Relaxed structures: Ca2Cu4PtGe3

In Ca2Cu4PtGe3, one Ge atom in 9 (4-fold site) was replaced by Al, Si or As. All runs used one cell of 30 atoms, in which the atoms and the lattice relaxed.

Ca2Cu4PtGe3 (C222), relaxed in r2SCAN (our DFT code):
{"group": "C222", "cell": {"a": 5.763, "b": 5.805, "c": 10.25}, "sites": [["Ca", "4k", 0.25, 0.25, 0.7484], ["Cu", "2c", 0, 0.5, 0.5], ["Cu", "2d", 0, 0, 0.5], ["Cu", "4k", 0.25, 0.25, 0.1413], ["Ge", "2b", 0, 0.5, 0], ["Ge", "4k", 0.25, 0.25, 0.3716], ["Pt", "2a", 0, 0, 0]]}

Ca2Cu4PtGe3 (C222), relaxed in PBEsol (our DFT code):
{"group": "C222", "cell": {"a": 5.712, "b": 5.746, "c": 10.247}, "sites": [["Ca", "4k", 0.25, 0.25, 0.748], ["Cu", "2c", 0, 0.5, 0.5], ["Cu", "2d", 0, 0, 0.5], ["Cu", "4k", 0.25, 0.25, 0.1427], ["Ge", "2b", 0, 0.5, 0], ["Ge", "4k", 0.25, 0.25, 0.3714], ["Pt", "2a", 0, 0, 0]]}

Ca2Cu4PtGe3 (C222), relaxed in BEEF-vdW (VASP):
{"group": "C222", "cell": {"a": 5.855, "b": 5.902, "c": 10.471}, "sites": [["Ca", "4k", 0.25, 0.25, 0.7476], ["Cu", "2c", 0, 0.5, 0.5], ["Cu", "2d", 0, 0, 0.5], ["Cu", "4k", 0.25, 0.25, 0.1431], ["Ge", "2b", 0, 0.5, 0], ["Ge", "4k", 0.25, 0.25, 0.3717], ["Pt", "2a", 0, 0, 0]]}

Ca2Cu4PtGe3 (C222), relaxed in HSE06 (our DFT code):
{"group": "C222", "cell": {"a": 5.778, "b": 5.841, "c": 10.357}, "sites": [["Ca", "4k", 0.25, 0.25, 0.7474], ["Cu", "2c", 0, 0.5, 0.5], ["Cu", "2d", 0, 0, 0.5], ["Cu", "4k", 0.25, 0.25, 0.1425], ["Ge", "2b", 0, 0.5, 0], ["Ge", "4k", 0.25, 0.25, 0.3722], ["Pt", "2a", 0, 0, 0]]}

Al substituting for Ge (4-fold site) in Ca2Cu4PtGe3 (C222), 1 in 9, relaxed in r2SCAN (our DFT code):
{"group": "C222", "cell": {"a": 5.74, "b": 17.355, "c": 10.338}, "sites": [["Al", "2a", 0, 0, 0], ["Ca", "4k", 0.25, 0.25, 0.2409], ["Ca", "8l", 0.2471, 0.0844, 0.7406], ["Cu", "2c", 0, 0.5, 0.5], ["Cu", "2d", 0, 0, 0.5], ["Cu", "4h", 0, 0.1728, 0.5], ["Cu", "4h", 0, 0.3275, 0.5], ["Cu", "4k", 0.25, 0.25, 0.8789], ["Cu", "8l", 0.2404, 0.42, 0.1532], ["Ge", "4g", 0, 0.3435, 0], ["Ge", "4k", 0.25, 0.25, 0.6415], ["Ge", "8l", 0.2496, 0.4146, 0.3783], ["Pt", "2b", 0, 0.5, 0], ["Pt", "4g", 0, 0.15, 0]]}

Al substituting for Ge (4-fold site) in Ca2Cu4PtGe3 (C222), 1 in 9, relaxed in PBEsol (our DFT code):
{"group": "C222", "cell": {"a": 5.683, "b": 17.218, "c": 10.325}, "sites": [["Al", "2a", 0, 0, 0], ["Ca", "4k", 0.25, 0.25, 0.2411], ["Ca", "8l", 0.2471, 0.0842, 0.7406], ["Cu", "2c", 0, 0.5, 0.5], ["Cu", "2d", 0, 0, 0.5], ["Cu", "4h", 0, 0.173, 0.5], ["Cu", "4h", 0, 0.3273, 0.5], ["Cu", "4k", 0.25, 0.25, 0.8766], ["Cu", "8l", 0.2404, 0.4198, 0.1538], ["Ge", "4g", 0, 0.3426, 0], ["Ge", "4k", 0.25, 0.25, 0.642], ["Ge", "8l", 0.2496, 0.4144, 0.3782], ["Pt", "2b", 0, 0.5, 0], ["Pt", "4g", 0, 0.151, 0]]}

Al substituting for Ge (4-fold site) in Ca2Cu4PtGe3 (C222), 1 in 9, relaxed in BEEF-vdW (VASP) (doubtful: the result may have an error that comes from the set-up or the analysis):
{"group": "C222", "cell": {"a": 5.826, "b": 17.647, "c": 10.564}, "sites": [["Al", "2a", 0, 0, 0], ["Ca", "4k", 0.25, 0.25, 0.2402], ["Ca", "8l", 0.2465, 0.0845, 0.7396], ["Cu", "2c", 0, 0.5, 0.5], ["Cu", "2d", 0, 0, 0.5], ["Cu", "4h", 0, 0.1734, 0.5], ["Cu", "4h", 0, 0.3269, 0.5], ["Cu", "4k", 0.25, 0.25, 0.8787], ["Cu", "8l", 0.2412, 0.4212, 0.1556], ["Ge", "4g", 0, 0.3446, 0], ["Ge", "4k", 0.25, 0.25, 0.6433], ["Ge", "8l", 0.2495, 0.4143, 0.379], ["Pt", "2b", 0, 0.5, 0], ["Pt", "4g", 0, 0.1481, 0]]}

Al substituting for Ge (4-fold site) in Ca2Cu4PtGe3 (C222), 1 in 9, relaxed in HSE06 (our DFT code) (doubtful: the result may have an error that comes from the set-up or the analysis):
{"group": "C222", "cell": {"a": 5.759, "b": 17.527, "c": 10.433}, "sites": [["Al", "2a", 0, 0, 0], ["Ca", "4k", 0.25, 0.25, 0.2388], ["Ca", "8l", 0.2458, 0.0849, 0.7377], ["Cu", "2c", 0, 0.5, 0.5], ["Cu", "2d", 0, 0, 0.5], ["Cu", "4h", 0, 0.1744, 0.5], ["Cu", "4h", 0, 0.3261, 0.5], ["Cu", "4k", 0.25, 0.25, 0.8849], ["Cu", "8l", 0.2384, 0.4213, 0.1577], ["Ge", "4g", 0, 0.3479, 0], ["Ge", "4k", 0.25, 0.25, 0.6451], ["Ge", "8l", 0.2493, 0.4138, 0.3813], ["Pt", "2b", 0, 0.5, 0], ["Pt", "4g", 0, 0.1453, 0]]}

Si substituting for Ge (4-fold site) in Ca2Cu4PtGe3 (C222), 1 in 9, relaxed in r2SCAN (our DFT code):
{"group": "C222", "cell": {"a": 5.774, "b": 17.337, "c": 10.229}, "sites": [["Ca", "4k", 0.25, 0.25, 0.2398], ["Ca", "8l", 0.2492, 0.0839, 0.7437], ["Cu", "2c", 0, 0.5, 0.5], ["Cu", "2d", 0, 0, 0.5], ["Cu", "4h", 0, 0.1723, 0.5], ["Cu", "4h", 0, 0.328, 0.5], ["Cu", "4k", 0.25, 0.25, 0.8785], ["Cu", "8l", 0.2485, 0.077, 0.1497], ["Ge", "4g", 0, 0.3438, 0], ["Ge", "4k", 0.25, 0.25, 0.6409], ["Ge", "8l", 0.2497, 0.4145, 0.3776], ["Pt", "2b", 0, 0.5, 0], ["Pt", "4g", 0, 0.1528, 0], ["Si", "2a", 0, 0, 0]]}

Si substituting for Ge (4-fold site) in Ca2Cu4PtGe3 (C222), 1 in 9, relaxed in PBEsol (our DFT code):
{"group": "C222", "cell": {"a": 5.712, "b": 17.23, "c": 10.209}, "sites": [["Ca", "4k", 0.25, 0.25, 0.2386], ["Ca", "8l", 0.249, 0.0838, 0.743], ["Cu", "2c", 0, 0.5, 0.5], ["Cu", "2d", 0, 0, 0.5], ["Cu", "4h", 0, 0.1732, 0.5], ["Cu", "4h", 0, 0.327, 0.5], ["Cu", "4k", 0.25, 0.25, 0.879], ["Cu", "8l", 0.2496, 0.0768, 0.1518], ["Ge", "4g", 0, 0.344, 0], ["Ge", "4k", 0.25, 0.25, 0.6429], ["Ge", "8l", 0.2496, 0.414, 0.3784], ["Pt", "2b", 0, 0.5, 0], ["Pt", "4g", 0, 0.1516, 0], ["Si", "2a", 0, 0, 0]]}

Si substituting for Ge (4-fold site) in Ca2Cu4PtGe3 (C222), 1 in 9, relaxed in BEEF-vdW (VASP):
{"group": "C222", "cell": {"a": 5.866, "b": 17.676, "c": 10.419}, "sites": [["Ca", "4k", 0.25, 0.25, 0.237], ["Ca", "8l", 0.2484, 0.0843, 0.7424], ["Cu", "2c", 0, 0.5, 0.5], ["Cu", "2d", 0, 0, 0.5], ["Cu", "4h", 0, 0.1738, 0.5], ["Cu", "4h", 0, 0.3264, 0.5], ["Cu", "4k", 0.25, 0.25, 0.8828], ["Cu", "8l", 0.2496, 0.0753, 0.1538], ["Ge", "4g", 0, 0.3463, 0], ["Ge", "4k", 0.25, 0.25, 0.6446], ["Ge", "8l", 0.2494, 0.4137, 0.3798], ["Pt", "2b", 0, 0.5, 0], ["Pt", "4g", 0, 0.1483, 0], ["Si", "2a", 0, 0, 0]]}

Si substituting for Ge (4-fold site) in Ca2Cu4PtGe3 (C222), 1 in 9, relaxed in HSE06 (our DFT code) (doubtful: the result may have an error that comes from the set-up or the analysis):
{"group": "C222", "cell": {"a": 5.788, "b": 17.569, "c": 10.303}, "sites": [["Ca", "4k", 0.25, 0.25, 0.2338], ["Ca", "8l", 0.246, 0.0848, 0.7401], ["Cu", "2c", 0, 0.5, 0.5], ["Cu", "2d", 0, 0, 0.5], ["Cu", "4h", 0, 0.1755, 0.5], ["Cu", "4h", 0, 0.3249, 0.5], ["Cu", "4k", 0.25, 0.25, 0.8917], ["Cu", "8l", 0.2441, 0.425, 0.1582], ["Ge", "4g", 0, 0.3499, 0], ["Ge", "4k", 0.25, 0.25, 0.6481], ["Ge", "8l", 0.2488, 0.4129, 0.3838], ["Pt", "2b", 0, 0.5, 0], ["Pt", "4g", 0, 0.1423, 0], ["Si", "2a", 0, 0, 0]]}

As substituting for Ge (4-fold site) in Ca2Cu4PtGe3 (C222), 1 in 9, relaxed in r2SCAN (our DFT code):
{"group": "C222", "cell": {"a": 5.822, "b": 17.448, "c": 10.161}, "sites": [["As", "2a", 0, 0, 0], ["Ca", "4k", 0.25, 0.25, 0.2587], ["Ca", "8l", 0.2493, 0.4171, 0.7538], ["Cu", "2c", 0, 0.5, 0.5], ["Cu", "2d", 0, 0, 0.5], ["Cu", "4h", 0, 0.1618, 0.5], ["Cu", "4h", 0, 0.3382, 0.5], ["Cu", "4k", 0.25, 0.25, 0.847], ["Cu", "8l", 0.2467, 0.0863, 0.1337], ["Ge", "4g", 0, 0.3279, 0], ["Ge", "4k", 0.25, 0.25, 0.6182], ["Ge", "8l", 0.2496, 0.0818, 0.3672], ["Pt", "2b", 0, 0.5, 0], ["Pt", "4g", 0, 0.1754, 0]]}

As substituting for Ge (4-fold site) in Ca2Cu4PtGe3 (C222), 1 in 9, relaxed in PBEsol (our DFT code):
{"group": "C222", "cell": {"a": 5.765, "b": 17.314, "c": 10.143}, "sites": [["As", "2a", 0, 0, 0], ["Ca", "4k", 0.25, 0.25, 0.2596], ["Ca", "8l", 0.2491, 0.417, 0.7538], ["Cu", "2c", 0, 0.5, 0.5], ["Cu", "2d", 0, 0, 0.5], ["Cu", "4h", 0, 0.1609, 0.5], ["Cu", "4h", 0, 0.3391, 0.5], ["Cu", "4k", 0.25, 0.25, 0.8449], ["Cu", "8l", 0.2454, 0.0863, 0.1344], ["Ge", "4g", 0, 0.3284, 0], ["Ge", "4k", 0.25, 0.25, 0.6166], ["Ge", "8l", 0.2496, 0.0814, 0.3664], ["Pt", "2b", 0, 0.5, 0], ["Pt", "4g", 0, 0.1761, 0]]}

As substituting for Ge (4-fold site) in Ca2Cu4PtGe3 (C222), 1 in 9, relaxed in BEEF-vdW (VASP):
{"group": "C222", "cell": {"a": 5.919, "b": 17.796, "c": 10.359}, "sites": [["As", "2a", 0, 0, 0], ["Ca", "4k", 0.25, 0.25, 0.2613], ["Ca", "8l", 0.2492, 0.4174, 0.7548], ["Cu", "2c", 0, 0.5, 0.5], ["Cu", "2d", 0, 0, 0.5], ["Cu", "4h", 0, 0.1602, 0.5], ["Cu", "4h", 0, 0.3398, 0.5], ["Cu", "4k", 0.25, 0.25, 0.8423], ["Cu", "8l", 0.2465, 0.0871, 0.1337], ["Ge", "4g", 0, 0.3264, 0], ["Ge", "4k", 0.25, 0.25, 0.6145], ["Ge", "8l", 0.2497, 0.0813, 0.3658], ["Pt", "2b", 0, 0.5, 0], ["Pt", "4g", 0, 0.1773, 0]]}

As substituting for Ge (4-fold site) in Ca2Cu4PtGe3 (C222), 1 in 9, relaxed in HSE06 (our DFT code):
{"group": "C222", "cell": {"a": 5.847, "b": 17.589, "c": 10.242}, "sites": [["As", "2a", 0, 0, 0], ["Ca", "4k", 0.25, 0.25, 0.262], ["Ca", "8l", 0.2494, 0.4176, 0.7556], ["Cu", "2c", 0, 0.5, 0.5], ["Cu", "2d", 0, 0, 0.5], ["Cu", "4h", 0, 0.1596, 0.5], ["Cu", "4h", 0, 0.3404, 0.5], ["Cu", "4k", 0.25, 0.25, 0.8407], ["Cu", "8l", 0.2449, 0.0871, 0.132], ["Ge", "4g", 0, 0.3256, 0], ["Ge", "4k", 0.25, 0.25, 0.6123], ["Ge", "8l", 0.2498, 0.0812, 0.3657], ["Pt", "2b", 0, 0.5, 0], ["Pt", "4g", 0, 0.1785, 0]]}
